Crystal record: Mn2Fe3Ni2 (C2/m)

The starting structure is that of Fe (Fm-3m), with 2/7 of the Fe replaced by Mn and 2/7 of the Fe replaced by Ni in one ordered arrangement.

Structure relaxed by PBEsol in our DFT code. Also run on that structure: the hybrid HSE06 (our DFT code) and r2SCAN (VASP). Relaxed separately: the machine-learned potential PET-OMat-S.

Computing times, on virtual CPUs of a shared AMD EPYC server
Method | k-points | One run
PBEsol (our DFT code) | 16×16×7 | 87 s on 12 CPUs
r2SCAN (VASP) | 16×16×7 | not given
SCAN+rVV10 (VASP) | 16×16×7 | not given
HSE06 (our DFT code) | 15×15×7 | 2.7 min on 16 CPUs
PET-OMat-S | n/a | under 1 s on 1 CPU
PBEsol+DMFT (w2dynamics) | 14×14×6 | not given
One run is the wall time to compute the 7-atom cell from scratch, at fixed geometry with those k-points, plus any analysis of its bands, orbitals and charges, which differs between methods. DMFT's k-points and times are for primitive cells, which can have fewer atoms, and one run covers its bands and all the iterations of its loop.

The formation energy's elemental references include antiferromagnetic fcc Mn. HSE06 tends to make a metal's bands too wide and its moments too large, so a GGA is often nearer to measurement. The density of states is a broadened average over interpolated bands, and can be 20% or more from the value at the Fermi level itself. Bulk Mn2Fe3Ni2 was computed with parallel spins. At its relaxed geometry under PBEsol, the lower of two antiparallel starts ends about 55 meV per magnetic atom lower, so the moment, gap and stability given are not the ground state's.

The crystal is monoclinic (C2/m). Its primitive cell in POSCAR format:
Mn2Fe3Ni2
1.0
0 -2.4156 0
-5.3447 1.2078 0.0145
2.2657 0 -5.5435
Mn Fe Ni
2 3 2
Direct
0.0747 0.1494 0.723
0.9253 0.8506 0.277
0.7834 0.5667 0.865
0.2166 0.4333 0.135
0.5 0 0
0.3593 0.7185 0.573
0.6407 0.2815 0.427

Property | Method and value
Formation energy (eV/atom) | PET-OMat-S gives 0.042
Spin moment per atom (μB) | HSE06 gives 2.43, r2SCAN gives 2.20
Volume per atom (Å³) | PET-OMat-S gives 11.17
Bulk modulus (GPa) | PET-OMat-S gives 80
Density of states at E_F (states/eV per atom) | HSE06 gives 0.27, r2SCAN gives 0.82

The force field MEAM disagrees on the bulk modulus, giving 162 GPa. Local-orbital LDA in the program SIESTA disagrees on the spin moment per atom, giving 0.07 μB. Dynamical mean-field theory (PBEsol+DMFT in w2dynamics; U = 6.6 eV and J = 0.82 eV on Fe d; U = 6 eV and J = 0.76 eV on Mn d; U = 8.5 eV and J = 0.93 eV on Ni d) describes the paramagnet at 600 K. Such results depend on U and J. The paramagnet is a Fermi liquid. It has a mass enhancement of 1.9 and unscreened d moments of up to 0.9 μB.

At 0 K, PET-OMat-S finds no imaginary vibration in a supercell of 28 atoms. In PBEsol it is unstable against its elements.